Relaxed structures: NbWTe3S

In a sheet of NbWTe3S, every Nb atom was replaced by Mo, Ta or Re. Each began in the structure of NbWTe3S, and the atoms and the in-plane lattice relaxed within its symmetry.

A sheet of NbWTe3S, relaxed in rev-vdW-DF2 (CP2K):
12
Lattice="7.0718 0.0108 0 -3.5223 6.1056 0 0 0 16.9002" pbc="T T F"
Te 1.757 5.082 6.46
Te 0.044 2.058 6.606
Te -1.719 5.114 6.606
S 3.489 2.013 7.017
Nb 5.207 3.004 8.442
W 3.638 0.064 8.45
W 1.877 3.117 8.45
Nb 3.446 6.057 8.458
S 1.727 5.065 9.883
Te 0.042 2.061 10.295
Te -1.717 5.111 10.295
Te 3.518 2.03 10.44

A sheet of MoWTe3S, relaxed in r2SCAN (VASP):
12
Lattice="6.9067 0.01 0 -3.4405 5.9639 0 0 0 16.8991" pbc="T T F"
Te 1.739 4.977 6.531
Te 0.012 1.991 6.638
Te -1.711 4.978 6.638
S 3.444 1.987 7.033
W 3.505 0.035 8.45
W 1.785 3.017 8.45
Mo 3.415 5.944 8.446
Mo 5.135 2.962 8.453
S 1.724 4.969 9.867
Te 0.01 1.996 10.261
Te -1.708 4.973 10.261
Te 3.459 1.995 10.368

A sheet of MoWTe3S, relaxed in PBEsol (GPAW):
12
Lattice="6.7777 0.0082 0 -3.3777 5.855 0 0 0 16.8991" pbc="T T F"
Te 1.708 4.887 6.53
Te 0.008 1.952 6.627
Te -1.683 4.885 6.627
S 3.382 1.951 7.01
W 3.438 0.032 8.45
Mo 5.041 2.908 8.448
W 1.749 2.96 8.45
Mo 3.352 5.836 8.451
S 1.693 4.879 9.889
Te 0.005 1.958 10.272
Te -1.68 4.88 10.272
Te 3.397 1.96 10.37

A sheet of MoWTe3S, relaxed in rev-vdW-DF2 (CP2K):
12
Lattice="6.9317 0.0129 0 -3.4506 5.9813 0 0 0 16.8991" pbc="T T F"
Te 1.746 4.993 6.492
Te 0.015 1.998 6.606
Te -1.713 4.994 6.606
S 3.454 1.993 7.023
W 3.522 0.039 8.45
W 1.796 3.029 8.45
Mo 3.426 5.962 8.447
Mo 5.151 2.972 8.452
S 1.729 4.983 9.876
Te 0.012 2.003 10.294
Te -1.71 4.989 10.294
Te 3.471 2.003 10.407

A sheet of TaWTe3S, relaxed in r2SCAN (VASP):
12
Lattice="7.083 0.0051 0 -3.5328 6.1239 0 0 0 16.92" pbc="T T F"
Te 1.754 5.093 6.502
Te 0.043 2.062 6.677
Te -1.726 5.128 6.677
S 3.502 2.02 7.031
W 3.658 0.07 8.46
Ta 5.191 2.995 8.452
W 1.892 3.132 8.46
Ta 3.425 6.057 8.468
S 1.735 5.082 9.889
Te 0.04 2.066 10.243
Te -1.724 5.124 10.243
Te 3.52 2.031 10.418

A sheet of TaWTe3S, relaxed in PBEsol (GPAW):
12
Lattice="6.8874 0.0013 0 -3.4385 5.9604 0 0 0 16.92" pbc="T T F"
Te 1.701 4.953 6.497
Te 0.038 2.006 6.627
Te -1.683 4.989 6.627
S 3.403 1.963 6.981
Ta 5.06 2.919 8.439
W 3.55 0.062 8.46
W 1.831 3.042 8.46
Ta 3.341 5.9 8.481
S 1.684 4.943 9.939
Te 0.037 2.008 10.293
Te -1.682 4.987 10.293
Te 3.42 1.973 10.423

A sheet of TaWTe3S, relaxed in rev-vdW-DF2 (CP2K):
12
Lattice="7.0782 0.0077 0 -3.5282 6.1159 0 0 0 16.92" pbc="T T F"
Te 1.759 5.09 6.465
Te 0.038 2.058 6.642
Te -1.728 5.119 6.642
S 3.503 2.021 7.02
W 3.655 0.071 8.46
Ta 5.192 2.995 8.451
W 1.891 3.129 8.46
Ta 3.428 6.053 8.469
S 1.739 5.079 9.9
Te 0.037 2.061 10.278
Te -1.726 5.116 10.278
Te 3.523 2.032 10.455

A sheet of ReWTe3S, relaxed in r2SCAN (VASP):
12
Lattice="7.0639 0.2487 0 -3.3124 5.7418 0 0 0 16.8851" pbc="T T F"
Te 1.947 4.95 6.389
Te 0.112 1.98 6.836
S 3.588 2.07 6.843
Te -1.542 4.847 6.836
W 3.807 0.283 8.443
W 2.15 3.154 8.443
Re 3.418 5.798 8.426
Re 5.074 2.927 8.46
Te 0.114 1.976 10.049
Te -1.545 4.851 10.049
S 1.932 4.941 10.042
Te 3.604 2.079 10.496

A sheet of ReWTe3S, relaxed in PBEsol (GPAW):
12
Lattice="6.9338 0.2352 0 -3.2592 5.6495 0 0 0 16.8851" pbc="T T F"
Te 1.908 4.866 6.379
Te 0.11 1.946 6.824
S 3.518 2.03 6.815
Te -1.519 4.77 6.824
W 3.732 0.271 8.443
W 2.102 3.095 8.443
Re 3.345 5.695 8.434
Re 4.975 2.87 8.451
Te 0.111 1.946 10.061
Te -1.52 4.771 10.061
S 1.888 4.854 10.07
Te 3.538 2.041 10.506

A sheet of ReWTe3S, relaxed in rev-vdW-DF2 (CP2K):
12
Lattice="7.0506 0.2295 0 -3.3224 5.7591 0 0 0 16.8851" pbc="T T F"
Te 1.933 4.953 6.329
Te 0.106 1.982 6.794
S 3.574 2.062 6.817
Te -1.553 4.859 6.794
W 3.811 0.279 8.443
W 2.149 3.159 8.443
Re 3.383 5.789 8.428
Re 5.044 2.91 8.457
Te 0.108 1.98 10.091
Te -1.555 4.861 10.091
S 1.913 4.942 10.068
Te 3.594 2.073 10.556
